Relaxed structures: Ca3PCl3

Shear strain was applied to Ca3PCl3 between [110] and [001]. The strain is the decrease of the right angle between them, in hundredths of a radian. Only the atoms relaxed in the strained cells.

Ca3PCl3 (Pm-3m), relaxed in PBE+D3 (Quantum ESPRESSO):
{"group": "Pm-3m", "cell": {"a": 5.659}, "sites": [["Ca", "3d", 0, 0, 0.5], ["Cl", "3c", 0, 0.5, 0.5], ["P", "1a", 0, 0, 0]]}

Ca3PCl3 (Pm-3m), relaxed in revTPSS (VASP):
{"group": "Pm-3m", "cell": {"a": 5.689}, "sites": [["Ca", "3d", 0, 0, 0.5], ["Cl", "3c", 0, 0.5, 0.5], ["P", "1a", 0, 0, 0]]}

Ca3PCl3 (Pm-3m), +1.2% shear strain between [110] and [001], relaxed in PBEsol (VASP):
{"group": "C2/m", "cell": {"a": 7.956, "b": 7.956, "c": 5.626, "beta": 90.69}, "sites": [["Ca", "2c", 0, 0, 0.5], ["Ca", "4e", 0.25, 0.25, 0], ["Cl", "2b", 0, 0.5, 0], ["Cl", "4f", 0.25, 0.25, 0.5], ["P", "2a", 0, 0, 0]]}

Ca3PCl3 (Pm-3m), +1.2% shear strain between [110] and [001], relaxed in PBE+D3 (Quantum ESPRESSO):
{"group": "C2/m", "cell": {"a": 8.003, "b": 8.002, "c": 5.659, "beta": 90.69}, "sites": [["Ca", "2c", 0, 0, 0.5], ["Ca", "4e", 0.25, 0.25, 0], ["Cl", "2b", 0, 0.5, 0], ["Cl", "4f", 0.25, 0.25, 0.5], ["P", "2a", 0, 0, 0]]}

Ca3PCl3 (Pm-3m), +1.2% shear strain between [110] and [001], relaxed in revTPSS (VASP):
{"group": "C2/m", "cell": {"a": 8.045, "b": 8.045, "c": 5.689, "beta": 90.69}, "sites": [["Ca", "2c", 0, 0, 0.5], ["Ca", "4e", 0.25, 0.25, 0], ["Cl", "2b", 0, 0.5, 0], ["Cl", "4f", 0.25, 0.25, 0.5], ["P", "2a", 0, 0, 0]]}

Ca3PCl3 (Pm-3m), +1.2% shear strain between [110] and [001], relaxed in PBE (CP2K):
{"group": "C2/m", "cell": {"a": 8.093, "b": 8.093, "c": 5.723, "beta": 90.69}, "sites": [["Ca", "2c", 0, 0, 0.5], ["Ca", "4e", 0.25, 0.25, 0], ["Cl", "2b", 0, 0.5, 0], ["Cl", "4f", 0.25, 0.25, 0.5], ["P", "2a", 0, 0, 0]]}

Ca3PCl3 (Pm-3m), +2.4% shear strain between [110] and [001], relaxed in PBEsol (VASP):
{"group": "C2/m", "cell": {"a": 7.956, "b": 7.956, "c": 5.626, "beta": 91.38}, "sites": [["Ca", "2c", 0, 0, 0.5], ["Ca", "4e", 0.25, 0.25, 0], ["Cl", "2b", 0, 0.5, 0], ["Cl", "4f", 0.25, 0.25, 0.5], ["P", "2a", 0, 0, 0]]}

Ca3PCl3 (Pm-3m), +2.4% shear strain between [110] and [001], relaxed in PBE+D3 (Quantum ESPRESSO):
{"group": "C2/m", "cell": {"a": 8.003, "b": 8.002, "c": 5.659, "beta": 91.38}, "sites": [["Ca", "2c", 0, 0, 0.5], ["Ca", "4e", 0.25, 0.25, 0], ["Cl", "2b", 0, 0.5, 0], ["Cl", "4f", 0.25, 0.25, 0.5], ["P", "2a", 0, 0, 0]]}

Ca3PCl3 (Pm-3m), +2.4% shear strain between [110] and [001], relaxed in revTPSS (VASP):
{"group": "C2/m", "cell": {"a": 8.046, "b": 8.045, "c": 5.689, "beta": 91.38}, "sites": [["Ca", "2c", 0, 0, 0.5], ["Ca", "4e", 0.25, 0.25, 0], ["Cl", "2b", 0, 0.5, 0], ["Cl", "4f", 0.25, 0.25, 0.5], ["P", "2a", 0, 0, 0]]}

Ca3PCl3 (Pm-3m), +2.4% shear strain between [110] and [001], relaxed in PBE (CP2K):
{"group": "C2/m", "cell": {"a": 8.093, "b": 8.093, "c": 5.723, "beta": 91.38}, "sites": [["Ca", "2c", 0, 0, 0.5], ["Ca", "4e", 0.25, 0.25, 0], ["Cl", "2b", 0, 0.5, 0], ["Cl", "4f", 0.25, 0.25, 0.5], ["P", "2a", 0, 0, 0]]}

Ca3PCl3 (Pm-3m), +3.6% shear strain between [110] and [001], relaxed in PBEsol (VASP):
{"group": "C2/m", "cell": {"a": 7.957, "b": 7.956, "c": 5.627, "beta": 92.06}, "sites": [["Ca", "2c", 0, 0, 0.5], ["Ca", "4e", 0.25, 0.25, 0], ["Cl", "2b", 0, 0.5, 0], ["Cl", "4f", 0.25, 0.25, 0.5], ["P", "2a", 0, 0, 0]]}

Ca3PCl3 (Pm-3m), +3.6% shear strain between [110] and [001], relaxed in PBE+D3 (Quantum ESPRESSO):
{"group": "C2/m", "cell": {"a": 8.004, "b": 8.002, "c": 5.659, "beta": 92.06}, "sites": [["Ca", "2c", 0, 0, 0.5], ["Ca", "4e", 0.25, 0.25, 0], ["Cl", "2b", 0, 0.5, 0], ["Cl", "4f", 0.25, 0.25, 0.5], ["P", "2a", 0, 0, 0]]}

Ca3PCl3 (Pm-3m), +3.6% shear strain between [110] and [001], relaxed in revTPSS (VASP):
{"group": "C2/m", "cell": {"a": 8.047, "b": 8.045, "c": 5.69, "beta": 92.06}, "sites": [["Ca", "2c", 0, 0, 0.5], ["Ca", "4e", 0.25, 0.25, 0], ["Cl", "2b", 0, 0.5, 0], ["Cl", "4f", 0.25, 0.25, 0.5], ["P", "2a", 0, 0, 0]]}

Ca3PCl3 (Pm-3m), +3.6% shear strain between [110] and [001], relaxed in PBE (CP2K):
{"group": "C2/m", "cell": {"a": 8.094, "b": 8.093, "c": 5.723, "beta": 92.06}, "sites": [["Ca", "2c", 0, 0, 0.5], ["Ca", "4e", 0.25, 0.25, 0], ["Cl", "2b", 0, 0.5, 0], ["Cl", "4f", 0.25, 0.25, 0.5], ["P", "2a", 0, 0, 0]]}
